Relaxed structures: Zn3InAlO6

Biaxial strain was applied to Zn3InAlO6 in the (0001) plane. Positive strain is tensile. Indices refer to the conventional cell of the ordered crystal (R3m). The atoms and the rest of the lattice relaxed, so that the only stress is the imposed one.

Zn3InAlO6 (R3m), relaxed in r2SCAN (VASP):
{"group": "R3m", "cell": {"a": 3.253, "c": 41.368}, "sites": [["Al", "3a", 0, 0, 0.8631], ["In", "3a", 0, 0, 0.9983], ["O", "3a", 0, 0, 0.0877], ["O", "3a", 0, 0, 0.1964], ["O", "3a", 0, 0, 0.3048], ["O", "3a", 0, 0, 0.6916], ["O", "3a", 0, 0, 0.8177], ["O", "3a", 0, 0, 0.9085], ["Zn", "3a", 0, 0, 0.1354], ["Zn", "3a", 0, 0, 0.2574], ["Zn", "3a", 0, 0, 0.7391]]}

Zn3InAlO6 (R3m), relaxed in LDA (VASP):
{"group": "R3m", "cell": {"a": 3.219, "c": 40.961}, "sites": [["Al", "3a", 0, 0, 0.8631], ["In", "3a", 0, 0, 0.9984], ["O", "3a", 0, 0, 0.0876], ["O", "3a", 0, 0, 0.1963], ["O", "3a", 0, 0, 0.3049], ["O", "3a", 0, 0, 0.6918], ["O", "3a", 0, 0, 0.8173], ["O", "3a", 0, 0, 0.9088], ["Zn", "3a", 0, 0, 0.1351], ["Zn", "3a", 0, 0, 0.2577], ["Zn", "3a", 0, 0, 0.7391]]}

Zn3InAlO6 (R3m), relaxed in LAK (VASP):
{"group": "R3m", "cell": {"a": 3.284, "c": 41.72}, "sites": [["Al", "3a", 0, 0, 0.8632], ["In", "3a", 0, 0, 0.9981], ["O", "3a", 0, 0, 0.0879], ["O", "3a", 0, 0, 0.1964], ["O", "3a", 0, 0, 0.3048], ["O", "3a", 0, 0, 0.6913], ["O", "3a", 0, 0, 0.818], ["O", "3a", 0, 0, 0.9082], ["Zn", "3a", 0, 0, 0.1359], ["Zn", "3a", 0, 0, 0.2574], ["Zn", "3a", 0, 0, 0.7389]]}

Zn3InAlO6 (R3m), -1% biaxial strain in the (0001) plane, relaxed in r2SCAN (VASP):
{"group": "R3m", "cell": {"a": 3.22, "c": 41.711}, "sites": [["Al", "3a", 0, 0, 0.8631], ["In", "3a", 0, 0, 0.9983], ["O", "3a", 0, 0, 0.0879], ["O", "3a", 0, 0, 0.1964], ["O", "3a", 0, 0, 0.3047], ["O", "3a", 0, 0, 0.6918], ["O", "3a", 0, 0, 0.8179], ["O", "3a", 0, 0, 0.9083], ["Zn", "3a", 0, 0, 0.1351], ["Zn", "3a", 0, 0, 0.2576], ["Zn", "3a", 0, 0, 0.7389]]}

Zn3InAlO6 (R3m), -1% biaxial strain in the (0001) plane, relaxed in PBEsol (Quantum ESPRESSO):
{"group": "R3m", "cell": {"a": 3.217, "c": 41.64}, "sites": [["Al", "3a", 0, 0, 0.8632], ["In", "3a", 0, 0, 0.9983], ["O", "3a", 0, 0, 0.0877], ["O", "3a", 0, 0, 0.1964], ["O", "3a", 0, 0, 0.3049], ["O", "3a", 0, 0, 0.6917], ["O", "3a", 0, 0, 0.8176], ["O", "3a", 0, 0, 0.9086], ["Zn", "3a", 0, 0, 0.135], ["Zn", "3a", 0, 0, 0.258], ["Zn", "3a", 0, 0, 0.7387]]}

Zn3InAlO6 (R3m), -1% biaxial strain in the (0001) plane, relaxed in LDA (VASP):
{"group": "R3m", "cell": {"a": 3.186, "c": 41.32}, "sites": [["Al", "3a", 0, 0, 0.8631], ["In", "3a", 0, 0, 0.9984], ["O", "3a", 0, 0, 0.0878], ["O", "3a", 0, 0, 0.1964], ["O", "3a", 0, 0, 0.3047], ["O", "3a", 0, 0, 0.692], ["O", "3a", 0, 0, 0.8175], ["O", "3a", 0, 0, 0.9086], ["Zn", "3a", 0, 0, 0.1349], ["Zn", "3a", 0, 0, 0.2579], ["Zn", "3a", 0, 0, 0.7389]]}

Zn3InAlO6 (R3m), -0.5% biaxial strain in the (0001) plane, relaxed in r2SCAN (VASP) (doubtful: two programs disagree under PBEsol):
{"group": "R3m", "cell": {"a": 3.236, "c": 41.538}, "sites": [["Al", "3a", 0, 0, 0.8631], ["In", "3a", 0, 0, 0.9983], ["O", "3a", 0, 0, 0.0878], ["O", "3a", 0, 0, 0.1964], ["O", "3a", 0, 0, 0.3047], ["O", "3a", 0, 0, 0.6917], ["O", "3a", 0, 0, 0.8178], ["O", "3a", 0, 0, 0.9084], ["Zn", "3a", 0, 0, 0.1353], ["Zn", "3a", 0, 0, 0.2575], ["Zn", "3a", 0, 0, 0.739]]}

Zn3InAlO6 (R3m), -0.5% biaxial strain in the (0001) plane, relaxed in PBEsol (Quantum ESPRESSO) (doubtful: two programs disagree under PBEsol):
{"group": "R3m", "cell": {"a": 3.233, "c": 41.464}, "sites": [["Al", "3a", 0, 0, 0.8631], ["In", "3a", 0, 0, 0.9983], ["O", "3a", 0, 0, 0.0876], ["O", "3a", 0, 0, 0.1964], ["O", "3a", 0, 0, 0.305], ["O", "3a", 0, 0, 0.6916], ["O", "3a", 0, 0, 0.8175], ["O", "3a", 0, 0, 0.9087], ["Zn", "3a", 0, 0, 0.1351], ["Zn", "3a", 0, 0, 0.2579], ["Zn", "3a", 0, 0, 0.7388]]}

Zn3InAlO6 (R3m), -0.5% biaxial strain in the (0001) plane, relaxed in LDA (VASP):
{"group": "R3m", "cell": {"a": 3.202, "c": 41.144}, "sites": [["Al", "3a", 0, 0, 0.1369], ["In", "3a", 0, 0, 0.0016], ["O", "3a", 0, 0, 0.0913], ["O", "3a", 0, 0, 0.1826], ["O", "3a", 0, 0, 0.3081], ["O", "3a", 0, 0, 0.6952], ["O", "3a", 0, 0, 0.8037], ["O", "3a", 0, 0, 0.9123], ["Zn", "3a", 0, 0, 0.261], ["Zn", "3a", 0, 0, 0.7422], ["Zn", "3a", 0, 0, 0.865]]}

Zn3InAlO6 (R3m), +0.5% biaxial strain in the (0001) plane, relaxed in r2SCAN (VASP):
{"group": "R3m", "cell": {"a": 3.269, "c": 41.197}, "sites": [["Al", "3a", 0, 0, 0.8631], ["In", "3a", 0, 0, 0.9983], ["O", "3a", 0, 0, 0.0877], ["O", "3a", 0, 0, 0.1963], ["O", "3a", 0, 0, 0.3049], ["O", "3a", 0, 0, 0.6916], ["O", "3a", 0, 0, 0.8176], ["O", "3a", 0, 0, 0.9085], ["Zn", "3a", 0, 0, 0.1355], ["Zn", "3a", 0, 0, 0.2573], ["Zn", "3a", 0, 0, 0.7393]]}

Zn3InAlO6 (R3m), +0.5% biaxial strain in the (0001) plane, relaxed in PBEsol (Quantum ESPRESSO):
{"group": "R3m", "cell": {"a": 3.265, "c": 41.114}, "sites": [["Al", "3a", 0, 0, 0.8631], ["In", "3a", 0, 0, 0.9984], ["O", "3a", 0, 0, 0.0874], ["O", "3a", 0, 0, 0.1964], ["O", "3a", 0, 0, 0.3051], ["O", "3a", 0, 0, 0.6914], ["O", "3a", 0, 0, 0.8173], ["O", "3a", 0, 0, 0.9088], ["Zn", "3a", 0, 0, 0.1353], ["Zn", "3a", 0, 0, 0.2576], ["Zn", "3a", 0, 0, 0.7391]]}

Zn3InAlO6 (R3m), +0.5% biaxial strain in the (0001) plane, relaxed in LDA (VASP):
{"group": "R3m", "cell": {"a": 3.235, "c": 40.795}, "sites": [["Al", "3a", 0, 0, 0.8631], ["In", "3a", 0, 0, 0.9984], ["O", "3a", 0, 0, 0.0875], ["O", "3a", 0, 0, 0.1963], ["O", "3a", 0, 0, 0.3049], ["O", "3a", 0, 0, 0.6917], ["O", "3a", 0, 0, 0.8172], ["O", "3a", 0, 0, 0.9088], ["Zn", "3a", 0, 0, 0.1352], ["Zn", "3a", 0, 0, 0.2576], ["Zn", "3a", 0, 0, 0.7393]]}

Zn3InAlO6 (R3m), +1% biaxial strain in the (0001) plane, relaxed in r2SCAN (VASP):
{"group": "R3m", "cell": {"a": 3.285, "c": 41.022}, "sites": [["Al", "3a", 0, 0, 0.8631], ["In", "3a", 0, 0, 0.9983], ["O", "3a", 0, 0, 0.0876], ["O", "3a", 0, 0, 0.1963], ["O", "3a", 0, 0, 0.3049], ["O", "3a", 0, 0, 0.6915], ["O", "3a", 0, 0, 0.8175], ["O", "3a", 0, 0, 0.9086], ["Zn", "3a", 0, 0, 0.1356], ["Zn", "3a", 0, 0, 0.2572], ["Zn", "3a", 0, 0, 0.7395]]}

Zn3InAlO6 (R3m), +1% biaxial strain in the (0001) plane, relaxed in PBEsol (Quantum ESPRESSO):
{"group": "R3m", "cell": {"a": 3.282, "c": 40.932}, "sites": [["Al", "3a", 0, 0, 0.8631], ["In", "3a", 0, 0, 0.9984], ["O", "3a", 0, 0, 0.0874], ["O", "3a", 0, 0, 0.1963], ["O", "3a", 0, 0, 0.3052], ["O", "3a", 0, 0, 0.6914], ["O", "3a", 0, 0, 0.8172], ["O", "3a", 0, 0, 0.9089], ["Zn", "3a", 0, 0, 0.1355], ["Zn", "3a", 0, 0, 0.2575], ["Zn", "3a", 0, 0, 0.7392]]}

Zn3InAlO6 (R3m), +1% biaxial strain in the (0001) plane, relaxed in LDA (VASP):
{"group": "R3m", "cell": {"a": 3.251, "c": 40.619}, "sites": [["Al", "3a", 0, 0, 0.1369], ["In", "3a", 0, 0, 0.0016], ["O", "3a", 0, 0, 0.0911], ["O", "3a", 0, 0, 0.183], ["O", "3a", 0, 0, 0.3083], ["O", "3a", 0, 0, 0.695], ["O", "3a", 0, 0, 0.8038], ["O", "3a", 0, 0, 0.9126], ["Zn", "3a", 0, 0, 0.2606], ["Zn", "3a", 0, 0, 0.7425], ["Zn", "3a", 0, 0, 0.8646]]}

Zn3InAlO6 (R3m), +1% biaxial strain in the (0001) plane, relaxed in LAK (VASP):
{"group": "R3m", "cell": {"a": 3.317, "c": 41.395}, "sites": [["Al", "3a", 0, 0, 0.1368], ["In", "3a", 0, 0, 0.0019], ["O", "3a", 0, 0, 0.0916], ["O", "3a", 0, 0, 0.1822], ["O", "3a", 0, 0, 0.3088], ["O", "3a", 0, 0, 0.6951], ["O", "3a", 0, 0, 0.8036], ["O", "3a", 0, 0, 0.9123], ["Zn", "3a", 0, 0, 0.2608], ["Zn", "3a", 0, 0, 0.7429], ["Zn", "3a", 0, 0, 0.864]]}

Zn3InAlO6 (R3m), +1% biaxial strain in the (0001) plane, other dimensions held, relaxed in r2SCAN (VASP) (doubtful: two programs disagree under PBEsol):
{"group": "R3m", "cell": {"a": 3.285, "c": 41.373}, "sites": [["Al", "3a", 0, 0, 0.8631], ["In", "3a", 0, 0, 0.9982], ["O", "3a", 0, 0, 0.0877], ["O", "3a", 0, 0, 0.1964], ["O", "3a", 0, 0, 0.3049], ["O", "3a", 0, 0, 0.6915], ["O", "3a", 0, 0, 0.8177], ["O", "3a", 0, 0, 0.9085], ["Zn", "3a", 0, 0, 0.1356], ["Zn", "3a", 0, 0, 0.2573], ["Zn", "3a", 0, 0, 0.7392]]}

Zn3InAlO6 (R3m), +1% biaxial strain in the (0001) plane, other dimensions held, relaxed in PBEsol (Quantum ESPRESSO) (doubtful: two programs disagree under PBEsol):
{"group": "R3m", "cell": {"a": 3.282, "c": 41.311}, "sites": [["Al", "3a", 0, 0, 0.8632], ["In", "3a", 0, 0, 0.9983], ["O", "3a", 0, 0, 0.0875], ["O", "3a", 0, 0, 0.1964], ["O", "3a", 0, 0, 0.3051], ["O", "3a", 0, 0, 0.6913], ["O", "3a", 0, 0, 0.8174], ["O", "3a", 0, 0, 0.9088], ["Zn", "3a", 0, 0, 0.1354], ["Zn", "3a", 0, 0, 0.2576], ["Zn", "3a", 0, 0, 0.739]]}

Zn3InAlO6 (R3m), +1% biaxial strain in the (0001) plane, other dimensions held, relaxed in LDA (VASP):
{"group": "R3m", "cell": {"a": 3.251, "c": 40.973}, "sites": [["Al", "3a", 0, 0, 0.1369], ["In", "3a", 0, 0, 0.0016], ["O", "3a", 0, 0, 0.0912], ["O", "3a", 0, 0, 0.1828], ["O", "3a", 0, 0, 0.3084], ["O", "3a", 0, 0, 0.6951], ["O", "3a", 0, 0, 0.8037], ["O", "3a", 0, 0, 0.9125], ["Zn", "3a", 0, 0, 0.2608], ["Zn", "3a", 0, 0, 0.7424], ["Zn", "3a", 0, 0, 0.8647]]}
